Relaxed structures: PtGa2

In PtGa2, every Ga atom was replaced by Al or In. Each began in the structure of PtGa2, and the atoms and the lattice relaxed within its symmetry.

PtAl2 (Fm-3m), held on the lattice of PtGa2, relaxed in PBE (GPAW):
{"group": "Fm-3m", "cell": {"a": 6.01}, "sites": [["Al", "8c", 0.25, 0.25, 0.25], ["Pt", "4a", 0, 0, 0]]}
